Ge8S4Te3Se (Cm)

This crystal was derived from Ge2SSe (Pmc21; itself made from GeSe by substitution) by replacing 75% of the Se by Te in an ordered pattern.

Structure relaxed by rev-vdW-DF2 in the program VASP. Also run on that structure: the hybrid PBE0@PBE (GPAW).

Computing times, on virtual CPUs of a shared server
Method | k-points | One run
rev-vdW-DF2 (VASP) | 4×4×4 | not given
PBE0@PBE (GPAW) | 3×3×3 | 11 min on 4 CPUs
One run is the wall time to compute the 16-atom cell from scratch, at fixed geometry with those k-points, plus any analysis of its bands, orbitals and charges, which differs between methods.

The PBE0@PBE k-mesh misses a band edge, which was reached by a step of 0.17 eV along the rev-vdW-DF2 bands. Spin-orbit coupling is left out of the properties listed below, though the crystal holds Te. The formation energy's elemental references include the S8 molecule. In rev-vdW-DF2, the valence edge lies off the points of symmetry and was only roughly located, which at times puts the hole mass 10% or more off.

The crystal is monoclinic (Cm). Its primitive cell in POSCAR format:
Ge8S4Te3Se
1.0
-3.911 4.4682 -0.0049
-3.911 -4.4682 0.0049
3.911 -0.0118 11.0372
S Ge Te Se
4 8 3 1
Direct
0.9516 0.7064 0.1552
0.4488 0.2036 0.1552
0.4467 0.6982 0.6482
0.9501 0.2015 0.6482
0.5096 0.6071 0.1167
0.0097 0.1174 0.1272
0.5268 0.835 0.8654
0.0303 0.3385 0.8654
0.0883 0.7602 0.3718
0.6116 0.2835 0.3718
0.3527 0.26 0.6127
0.8561 0.7599 0.6161
0.5615 0.2993 0.8607
0.0592 0.8056 0.8648
0.5531 0.8097 0.3628
0.0438 0.3139 0.3577

Its rev-vdW-DF2 energy of mixing from Ge2SSe and Ge2STe in the Pmc21 structure is +5 meV/atom.

Band gap (eV): rev-vdW-DF2 gives 0.71, PBE0@PBE gives 1.68
Formation energy (eV/atom): rev-vdW-DF2 gives −0.219
Volume per atom (Å³): rev-vdW-DF2 gives 24.11
Harmonic-mean hole mass (m_e): rev-vdW-DF2 gives 0.73

In rev-vdW-DF2 the gap is indirect; the conduction edge is mainly Ge p. Local-orbital LDA in the program CP2K disagrees on the harmonic-mean hole mass, giving 0.48 m_e.